Relaxed structures from a DFT study of interstitial K in WSe2 (P63/mmc)

They can include metastable forms and reference structures, such as a clean host or a free molecule. Learned potentials proposed many of the starting structures, and made any amorphous part.

A periodic cell (KSe36W18, charge +1), relaxed in r2SCAN+rVV10:
55
Lattice="9.9001 0 0 4.95 8.5737 0 0 0 13.1509" pbc="T T T"
Se 4.954 0.975 1.794
Se 3.317 3.811 1.793
Se 6.59 3.81 1.788
Se 9.902 3.813 1.764
Se 8.25 6.676 1.764
Se 11.553 6.675 1.765
Se 1.75 1.015 1.873
Se 8.155 1.012 1.876
Se 4.951 6.563 1.878
W 8.247 4.764 3.43
W 11.546 4.763 3.431
W 9.896 7.622 3.431
W 3.338 1.932 3.493
W 6.561 1.936 3.492
W 9.899 1.919 3.454
W 4.953 4.717 3.493
W 6.611 7.617 3.455
W 13.181 7.613 3.458
Se 4.954 0.934 5.137
Se 1.656 0.96 5.113
Se 8.249 0.96 5.114
Se 3.281 3.829 5.138
Se 6.625 3.829 5.14
Se 9.901 3.822 5.092
Se 4.953 6.671 5.114
Se 8.258 6.669 5.093
Se 11.54 6.667 5.095
Se 3.31 1.907 8.05
Se 9.897 1.903 8.031
Se 8.224 4.745 8.004
Se 11.568 4.744 8.006
Se 6.6 7.613 8.031
Se 9.896 7.64 8.007
Se 13.193 7.613 8.031
Se 6.592 1.905 8.052
Se 4.948 4.751 8.053
W 1.669 0.96 9.686
W 4.954 0.952 9.713
W 8.239 0.956 9.689
W 3.303 3.811 9.713
W 6.603 3.81 9.714
W 9.896 3.857 9.651
W 8.289 6.638 9.652
W 11.511 6.642 9.651
W 4.95 6.654 9.69
Se 9.899 2.01 11.266
Se 6.694 7.561 11.269
Se 13.099 7.558 11.271
Se 3.297 1.899 11.379
Se 6.6 1.897 11.38
Se 4.947 4.76 11.38
Se 8.259 4.763 11.357
Se 11.533 4.763 11.352
Se 9.896 7.599 11.351
K -0.001 0 13.148

A periodic cell (KSe76W38, charge +1), relaxed in r2SCAN+rVV10:
115
Lattice="-11.5501 -8.5737 0 -13.2001 5.7158 0 -6.6001 0 -13.1509" pbc="T T T"
Se -24.757 -4.747 -11.458
Se -23.097 -1.897 -11.465
Se -19.797 -1.909 -11.46
Se -16.496 -1.91 -11.472
Se -13.185 -1.888 -11.471
Se -24.735 0.968 -11.458
Se -14.859 0.969 -11.471
Se -21.458 -4.753 -11.441
Se -18.146 -4.771 -11.441
Se -14.83 -4.754 -11.446
Se -26.389 -1.886 -11.44
Se -9.881 -1.887 -11.441
Se -21.442 0.95 -11.442
Se -18.154 0.947 -11.446
Se -11.554 0.976 -11.446
Se -16.512 3.828 -11.439
Se -16.396 -7.555 -11.311
Se -8.346 1.02 -11.31
Se -19.796 3.7 -11.308
W -26.399 -3.799 -9.783
W -23.103 -3.794 -9.791
W -19.798 -3.805 -9.784
W -16.49 -3.803 -9.791
W -13.189 -3.787 -9.798
W -21.451 -0.954 -9.793
W -18.139 -0.957 -9.798
W -24.736 -0.941 -9.791
W -14.847 -0.944 -9.813
W -11.548 -0.936 -9.791
W -23.092 1.915 -9.784
W -16.503 1.909 -9.789
W -13.212 1.914 -9.798
W -18.145 -6.641 -9.732
W -14.783 -6.622 -9.724
W -8.263 -0.953 -9.731
W -19.797 1.838 -9.723
W -9.96 1.95 -9.723
W -18.131 4.762 -9.73
Se -16.471 -7.597 -8.082
Se -21.46 -4.713 -8.099
Se -18.141 -4.731 -8.109
Se -14.828 -4.708 -8.104
Se -11.547 -4.748 -8.133
Se -26.353 -1.903 -8.099
Se -23.096 -1.896 -8.129
Se -19.792 -1.899 -8.134
Se -16.485 -1.897 -8.141
Se -13.202 -1.884 -8.142
Se -9.919 -1.903 -8.109
Se -21.475 0.925 -8.099
Se -18.118 0.921 -8.103
Se -14.853 0.952 -8.141
Se -11.595 0.955 -8.104
Se -8.269 0.976 -8.082
Se -19.798 3.788 -8.081
Se -16.48 3.804 -8.107
Se -13.201 3.817 -8.133
Se -11.553 -6.646 -5.07
Se -23.081 -3.834 -5.069
Se -9.875 -3.783 -5.052
Se -4.997 -0.955 -5.051
Se -9.89 1.855 -5.052
Se -14.879 4.74 -5.069
Se -18.15 -6.674 -5.018
Se -14.87 -6.661 -5.044
Se -19.755 -3.813 -5.047
Se -16.498 -3.809 -5.01
Se -13.233 -3.779 -5.048
Se -21.431 -0.955 -5.042
Se -18.148 -0.973 -5.009
Se -14.865 -0.961 -5.01
Se -11.559 -0.959 -5.017
Se -8.254 -0.961 -5.022
Se -19.803 1.89 -5.018
Se -16.522 1.851 -5.046
Se -13.209 1.873 -5.042
W -13.219 -7.619 -3.42
W -21.39 -4.808 -3.428
W -18.138 -4.772 -3.354
W -14.847 -4.767 -3.362
W -8.258 -4.772 -3.367
W -11.553 -4.696 -3.428
W -23.088 -1.905 -3.42
W -19.803 -1.921 -3.36
W -13.211 -1.9 -3.353
W -9.9 -1.903 -3.358
W -6.615 -1.916 -3.36
W -18.161 0.93 -3.353
W -14.86 0.946 -3.36
W -11.553 0.948 -3.367
W -8.247 0.936 -3.36
W -4.951 0.941 -3.368
W -16.567 3.764 -3.427
W -13.205 3.783 -3.419
W -16.503 -1.914 -3.337
Se -11.554 -6.558 -1.843
Se -23.004 -3.878 -1.841
Se -14.954 4.697 -1.84
Se -14.839 -6.686 -1.712
Se -19.796 -3.834 -1.705
Se -16.491 -3.827 -1.68
Se -13.196 -3.805 -1.705
Se -9.909 -3.808 -1.709
Se -6.615 -3.826 -1.693
Se -21.469 -0.97 -1.71
Se -18.166 -0.97 -1.68
Se -8.253 -0.961 -1.686
Se -4.961 -0.972 -1.711
Se -14.854 -0.948 -1.679
Se -11.554 -0.949 -1.691
Se -16.52 1.896 -1.705
Se -13.204 1.913 -1.71
Se -9.892 1.896 -1.711
Se -6.593 1.889 -1.693
K 0.001 0 0

A periodic cell (KSe36W18, net moment 1 μB), relaxed in HSE06:
{"group": "P-1", "cell": {"a": 9.9, "b": 9.9, "c": 13.151, "alpha": 90.0, "beta": 90.0, "gamma": 120.0}, "sites": [["K", "1h", 0.5, 0.5, 0.5], ["Se", "2i", 0.0533, 0.6063, 0.1082], ["Se", "2i", 0.0538, 0.9452, 0.1095], ["Se", "2i", 0.0552, 0.2773, 0.1122], ["Se", "2i", 0.0557, 0.6112, 0.3633], ["Se", "2i", 0.0565, 0.9429, 0.3614], ["Se", "2i", 0.0565, 0.2781, 0.3644], ["Se", "2i", 0.2644, 0.3827, 0.6435], ["Se", "2i", 0.2765, 0.3892, 0.8891], ["Se", "2i", 0.2772, 0.0549, 0.8876], ["Se", "2i", 0.2773, 0.7228, 0.8873], ["Se", "2i", 0.2779, 0.7225, 0.6361], ["Se", "2i", 0.278, 0.0563, 0.6359], ["Se", "2i", 0.382, 0.2641, 0.3562], ["Se", "2i", 0.3827, 0.6176, 0.3555], ["Se", "2i", 0.3878, 0.9433, 0.3624], ["Se", "2i", 0.3883, 0.2763, 0.1112], ["Se", "2i", 0.3883, 0.6115, 0.1115], ["Se", "2i", 0.3925, 0.9455, 0.1087], ["W", "2i", 0.0494, 0.2773, 0.7663], ["W", "2i", 0.0545, 0.6107, 0.7618], ["W", "2i", 0.0555, 0.9428, 0.7618], ["W", "2i", 0.2727, 0.7253, 0.2337], ["W", "2i", 0.2761, 0.3879, 0.2364], ["W", "2i", 0.2766, 0.0498, 0.2335], ["W", "2i", 0.3863, 0.2753, 0.7637], ["W", "2i", 0.388, 0.6114, 0.7634], ["W", "2i", 0.3885, 0.9445, 0.7619]]}

A periodic cell (KSe36W18, net moment 1 μB), relaxed in DD-RSH-CAM:
{"group": "P-1", "cell": {"a": 9.9, "b": 9.9, "c": 13.151, "alpha": 90.0, "beta": 90.0, "gamma": 120.0}, "sites": [["K", "1h", 0.5, 0.5, 0.5], ["Se", "2i", 0.0533, 0.6063, 0.1082], ["Se", "2i", 0.0537, 0.9452, 0.1094], ["Se", "2i", 0.0552, 0.2773, 0.1122], ["Se", "2i", 0.0557, 0.6112, 0.3639], ["Se", "2i", 0.0565, 0.9428, 0.362], ["Se", "2i", 0.0565, 0.278, 0.365], ["Se", "2i", 0.2642, 0.3826, 0.6432], ["Se", "2i", 0.2766, 0.3893, 0.8892], ["Se", "2i", 0.2772, 0.0549, 0.8877], ["Se", "2i", 0.2773, 0.7229, 0.8873], ["Se", "2i", 0.2779, 0.7225, 0.6355], ["Se", "2i", 0.2781, 0.0564, 0.6353], ["Se", "2i", 0.3819, 0.2639, 0.3565], ["Se", "2i", 0.3825, 0.6177, 0.3558], ["Se", "2i", 0.3877, 0.9433, 0.363], ["Se", "2i", 0.3883, 0.2763, 0.1111], ["Se", "2i", 0.3883, 0.6114, 0.1114], ["Se", "2i", 0.3926, 0.9454, 0.1086], ["W", "2i", 0.0493, 0.2772, 0.7661], ["W", "2i", 0.0545, 0.6107, 0.7615], ["W", "2i", 0.0555, 0.9429, 0.7615], ["W", "2i", 0.2728, 0.7254, 0.2339], ["W", "2i", 0.2761, 0.3879, 0.2367], ["W", "2i", 0.2766, 0.0497, 0.2338], ["W", "2i", 0.3863, 0.2752, 0.7635], ["W", "2i", 0.3881, 0.6114, 0.7632], ["W", "2i", 0.3885, 0.9445, 0.7617]]}

A periodic cell (KSe36W18, charge +1), relaxed in HSE06:
55
Lattice="9.9001 0 0 4.95 8.5737 0 0 0 13.1509" pbc="T T T"
Se 4.954 0.976 1.825
Se 3.318 3.811 1.824
Se 6.589 3.81 1.819
Se 9.902 3.813 1.795
Se 8.25 6.676 1.795
Se 11.552 6.675 1.796
Se 1.746 1.012 1.893
Se 8.16 1.01 1.894
Se 4.95 6.568 1.896
W 8.246 4.763 3.437
W 11.545 4.762 3.438
W 9.895 7.621 3.438
W 3.334 1.929 3.498
W 6.562 1.934 3.498
W 9.898 1.917 3.458
W 4.953 4.719 3.499
W 6.609 7.616 3.458
W 13.18 7.612 3.462
Se 4.954 0.933 5.12
Se 1.655 0.96 5.095
Se 8.25 0.959 5.096
Se 3.281 3.83 5.121
Se 6.626 3.829 5.123
Se 9.901 3.822 5.075
Se 4.952 6.671 5.096
Se 8.258 6.669 5.075
Se 11.539 6.666 5.077
Se 9.897 1.902 8.049
Se 8.223 4.744 8.021
Se 11.569 4.744 8.023
Se 6.599 7.614 8.049
Se 9.896 7.641 8.024
Se 13.194 7.614 8.049
Se 3.31 1.907 8.067
Se 6.592 1.905 8.069
Se 4.949 4.752 8.069
W 9.897 3.854 9.646
W 8.287 6.639 9.646
W 11.515 6.644 9.646
W 1.669 0.961 9.682
W 4.955 0.953 9.706
W 8.241 0.957 9.686
W 3.304 3.812 9.706
W 6.603 3.811 9.707
W 4.952 6.656 9.687
Se 9.899 2.005 11.248
Se 3.298 1.899 11.348
Se 6.6 1.897 11.349
Se 4.947 4.76 11.349
Se 8.26 4.764 11.325
Se 11.531 4.763 11.32
Se 6.69 7.564 11.25
Se 9.895 7.598 11.319
Se 13.104 7.561 11.251
K -0.001 0 13.148

A periodic cell (KSe36W18, atomic moments summing to 0.8 μB), relaxed in HSE06:
{"group": "P-1", "cell": {"a": 9.9, "b": 9.9, "c": 13.151, "alpha": 90.0, "beta": 90.0, "gamma": 120.0}, "sites": [["K", "1h", 0.5, 0.5, 0.5], ["Se", "2i", 0.0533, 0.6064, 0.1087], ["Se", "2i", 0.0538, 0.9451, 0.1101], ["Se", "2i", 0.0552, 0.2774, 0.1127], ["Se", "2i", 0.0557, 0.6112, 0.3624], ["Se", "2i", 0.0564, 0.9429, 0.3604], ["Se", "2i", 0.0565, 0.2781, 0.3634], ["Se", "2i", 0.2647, 0.3828, 0.6443], ["Se", "2i", 0.2766, 0.3893, 0.8886], ["Se", "2i", 0.2771, 0.0548, 0.8871], ["Se", "2i", 0.2773, 0.7229, 0.8868], ["Se", "2i", 0.2778, 0.7225, 0.637], ["Se", "2i", 0.278, 0.0562, 0.6369], ["Se", "2i", 0.3822, 0.2644, 0.3554], ["Se", "2i", 0.3828, 0.6175, 0.3548], ["Se", "2i", 0.3878, 0.9433, 0.3615], ["Se", "2i", 0.3883, 0.2764, 0.1117], ["Se", "2i", 0.3883, 0.6115, 0.112], ["Se", "2i", 0.3925, 0.9454, 0.1092], ["W", "2i", 0.0494, 0.2774, 0.7665], ["W", "2i", 0.0545, 0.6107, 0.762], ["W", "2i", 0.0555, 0.9428, 0.762], ["W", "2i", 0.2727, 0.7252, 0.2336], ["W", "2i", 0.2761, 0.388, 0.2363], ["W", "2i", 0.2766, 0.0497, 0.2334], ["W", "2i", 0.3863, 0.2752, 0.7639], ["W", "2i", 0.388, 0.6115, 0.7636], ["W", "2i", 0.3886, 0.9444, 0.7622]]}

A periodic cell (KSe36W18, charge +1), relaxed in DD-RSH-CAM:
{"group": "P-1", "cell": {"a": 9.9, "b": 9.9, "c": 13.151, "alpha": 90.0, "beta": 90.0, "gamma": 120.0}, "sites": [["K", "1h", 0.5, 0.5, 0.5], ["Se", "2i", 0.054, 0.6073, 0.1103], ["Se", "2i", 0.054, 0.9452, 0.1106], ["Se", "2i", 0.0549, 0.277, 0.114], ["Se", "2i", 0.056, 0.2773, 0.3629], ["Se", "2i", 0.0564, 0.9426, 0.3606], ["Se", "2i", 0.0565, 0.6122, 0.3611], ["Se", "2i", 0.2654, 0.3831, 0.6446], ["Se", "2i", 0.2768, 0.0543, 0.8861], ["Se", "2i", 0.2772, 0.7229, 0.8859], ["Se", "2i", 0.2774, 0.3893, 0.8876], ["Se", "2i", 0.2777, 0.0562, 0.6372], ["Se", "2i", 0.2779, 0.7227, 0.637], ["Se", "2i", 0.3826, 0.2645, 0.3555], ["Se", "2i", 0.3829, 0.6169, 0.3552], ["Se", "2i", 0.387, 0.9425, 0.3607], ["Se", "2i", 0.3888, 0.2768, 0.1125], ["Se", "2i", 0.3888, 0.6107, 0.1124], ["Se", "2i", 0.392, 0.9453, 0.1105], ["W", "2i", 0.0501, 0.2757, 0.7663], ["W", "2i", 0.0551, 0.9439, 0.7617], ["W", "2i", 0.0552, 0.6107, 0.7617], ["W", "2i", 0.2749, 0.7245, 0.2336], ["W", "2i", 0.2757, 0.0506, 0.2337], ["W", "2i", 0.2766, 0.3882, 0.2367], ["W", "2i", 0.3874, 0.2753, 0.7635], ["W", "2i", 0.388, 0.6116, 0.7632], ["W", "2i", 0.3885, 0.9439, 0.7617]]}

A periodic cell (KSe36W18, atomic moments summing to 0.8 μB), relaxed in DD-RSH-CAM:
{"group": "P-1", "cell": {"a": 9.9, "b": 9.9, "c": 13.151, "alpha": 90.0, "beta": 90.0, "gamma": 120.0}, "sites": [["K", "1h", 0.5, 0.5, 0.5], ["Se", "2i", 0.0533, 0.6064, 0.1089], ["Se", "2i", 0.0538, 0.9452, 0.1102], ["Se", "2i", 0.0553, 0.2774, 0.113], ["Se", "2i", 0.0557, 0.6112, 0.362], ["Se", "2i", 0.0564, 0.9429, 0.3601], ["Se", "2i", 0.0565, 0.2781, 0.363], ["Se", "2i", 0.2647, 0.3828, 0.6446], ["Se", "2i", 0.2766, 0.3893, 0.8884], ["Se", "2i", 0.2771, 0.0548, 0.8869], ["Se", "2i", 0.2773, 0.7228, 0.8866], ["Se", "2i", 0.2778, 0.7225, 0.6374], ["Se", "2i", 0.278, 0.0562, 0.6372], ["Se", "2i", 0.3821, 0.2644, 0.3551], ["Se", "2i", 0.3828, 0.6175, 0.3544], ["Se", "2i", 0.3878, 0.9433, 0.3612], ["Se", "2i", 0.3883, 0.2764, 0.1119], ["Se", "2i", 0.3883, 0.6114, 0.1121], ["Se", "2i", 0.3925, 0.9454, 0.1094], ["W", "2i", 0.0495, 0.2774, 0.7666], ["W", "2i", 0.0545, 0.6106, 0.7621], ["W", "2i", 0.0554, 0.9427, 0.7621], ["W", "2i", 0.2728, 0.7252, 0.2335], ["W", "2i", 0.2761, 0.388, 0.2362], ["W", "2i", 0.2767, 0.0498, 0.2333], ["W", "2i", 0.3863, 0.2752, 0.7639], ["W", "2i", 0.388, 0.6115, 0.7636], ["W", "2i", 0.3886, 0.9444, 0.7622]]}
